RbBaP (P63/mmc)

RbBaP was built from RbBaSb (P63/mmc) by replacing Sb by P.

How was it computed?
HSE06: hybrid DFT (VASP), gave the structure
r2SCAN: meta-GGA DFT (VASP), relaxed for itself
PBEsol+SOC: all-electron DFT (FLEUR), at the HSE06 geometry
MACE-MPA-0: machine-learned potential, relaxed for itself

Computing times, on virtual CPUs of a shared Intel Xeon server
Method | k-points | One run
HSE06 (VASP) | 4×4×3 | not given
r2SCAN (VASP) | 5×5×3 | not given
PBEsol+SOC (FLEUR) | 5×5×3 | 7.6 min on 1 CPU
LAK (VASP) | 5×5×3 | not given
HSEsol (VASP) | 3×3×2 | not given
MACE-MPA-0 | n/a | under 1 s on 1 CPU
One run is the wall time to compute the 6-atom cell from scratch, at fixed geometry with those k-points, plus any analysis of its bands, orbitals and charges, which differs between methods. Semilocal runs correct the energies, forces and stresses of HSE06 (VASP) and HSEsol (VASP) for a coarse k-mesh, and a single run's time leaves them out.

A machine-learned potential finds that this structure, once disturbed, distorts and gains at least 30 meV per atom. The formation energy's elemental references include orthorhombic P.

Where are the atoms?
The crystal is hexagonal (P63/mmc). Its primitive cell in extended XYZ format, in Å:
6
Lattice="5.6482 0 0 -2.8241 4.8915 0 0 0 7.1203" pbc="T T T"
Rb 0 0 0
Rb 0 0 3.56
P 0 3.261 5.34
P 2.824 1.63 1.78
Ba 0 3.261 1.78
Ba 2.824 1.63 5.34

What is known of its stability?
At 0 K, PBEsol in the program VASP finds no imaginary vibration at the zone centre, though GAM in the program VASP finds it unstable, with imaginary vibration at the zone centre (down to 27i cm⁻¹).

What does the calculation predict?
Property | Method and value
Band gap (eV) | HSE06 gives 1.36, r2SCAN gives 1.08, PBEsol+SOC gives 0.67
Formation energy (eV/atom) | HSE06 gives −0.720, r2SCAN gives −0.845, MACE-MPA-0 gives −0.623
Volume per atom (Å³) | HSE06 gives 32.79, r2SCAN gives 32.80, MACE-MPA-0 gives 33.01
Bulk modulus (GPa) | MACE-MPA-0 gives 31
Harmonic-mean electron mass (m_e) | r2SCAN gives 0.338
Harmonic-mean hole mass (m_e) | r2SCAN gives 0.27

In HSE06 the gap is indirect; the valence edge is mainly P p. GAM in the program VASP disagrees on the formation energy, giving −0.275 eV/atom.